Relaxed structures: NbWSe4

One point defect at a time was put into NbWSe4: Se vacancy (next to 3 Nb); W vacancy; Nb-on-W antisite. The perfect cell has 24 atoms. Its lattice was held, and the atoms relaxed.

A neutral Se vacancy (next to 3 Nb) in NbWSe4 (P-6m2), 24-atom cell, relaxed in r2SCAN+rVV10:
{"group": "P3m1", "cell": {"a": 6.761, "c": 12.991}, "sites": [["Nb", "1c", "2/3", "1/3", 0.997], ["Nb", "3d", 0.1492, 0.2984, 0.9965], ["Se", "1b", "1/3", "2/3", 0.8968], ["Se", "1c", "2/3", "1/3", 0.3743], ["Se", "1c", "2/3", "1/3", 0.626], ["Se", "3d", 0.1667, 0.3334, 0.3743], ["Se", "3d", 0.167, 0.334, 0.6262], ["Se", "3d", 0.3338, 0.1669, 0.8626], ["Se", "3d", 0.3366, 0.1683, 0.1313], ["W", "1b", "1/3", "2/3", 0.5002], ["W", "3d", 0.3333, 0.1667, 0.5004]]}

A neutral Se vacancy (next to 3 Nb) in NbWSe4 (P-6m2), 24-atom cell, relaxed in rVV10:
{"group": "P3m1", "cell": {"a": 6.855, "c": 13.05}, "sites": [["Nb", "1b", "1/3", "2/3", 0.9973], ["Nb", "3d", 0.3689, 0.1844, 0.9972], ["Se", "1a", 0, 0, 0.8977], ["Se", "1b", "1/3", "2/3", 0.372], ["Se", "1b", "1/3", "2/3", 0.6273], ["Se", "3d", 0.0006, 0.5003, 0.8613], ["Se", "3d", 0.0036, 0.5018, 0.1336], ["Se", "3d", 0.3325, 0.1663, 0.6276], ["Se", "3d", 0.3332, 0.1666, 0.3718], ["W", "1a", 0, 0, 0.4996], ["W", "3d", 0.5001, 0.0001, 0.4999]]}

A neutral W vacancy in NbWSe4 (P-6m2), 24-atom cell, relaxed in r2SCAN+rVV10:
{"group": "P-6m2", "cell": {"a": 6.761, "c": 12.991}, "sites": [["Nb", "1c", "1/3", "2/3", 0], ["Nb", "3j", 0.3444, 0.1722, 0], ["Se", "2g", 0, 0, 0.1263], ["Se", "2h", "1/3", "2/3", 0.3788], ["Se", "6n", 0.002, 0.501, 0.1314], ["Se", "6n", 0.3404, 0.1702, 0.3731], ["W", "3k", 0.509, 0.0181, 0.5]]}

A neutral Nb-on-W antisite in NbWSe4 (P-6m2), 24-atom cell, relaxed in r2SCAN+rVV10:
{"group": "P-6m2", "cell": {"a": 6.761, "c": 12.991}, "sites": [["Nb", "1b", 0, 0, 0.5], ["Nb", "1c", "1/3", "2/3", 0], ["Nb", "3j", 0.3329, 0.1664, 0], ["Se", "2g", 0, 0, 0.1303], ["Se", "2h", "1/3", "2/3", 0.3752], ["Se", "6n", 0.3382, 0.1691, 0.3726], ["Se", "6n", 0.5, 0.0001, 0.1302], ["W", "3k", 0.5013, 0.0026, 0.5]]}

A neutral Nb-on-W antisite in NbWSe4 (P-6m2), 24-atom cell, relaxed in rVV10:
{"group": "P-6m2", "cell": {"a": 6.855, "c": 13.05}, "sites": [["Nb", "1b", 0, 0, 0.5], ["Nb", "1c", "1/3", "2/3", 0], ["Nb", "3j", 0.3333, 0.1667, 0], ["Se", "2g", 0, 0, 0.1319], ["Se", "2h", "1/3", "2/3", 0.3732], ["Se", "6n", 0, 0.5, 0.132], ["Se", "6n", 0.3377, 0.1689, 0.3707], ["W", "3k", 0.5014, 0.0028, 0.5]]}
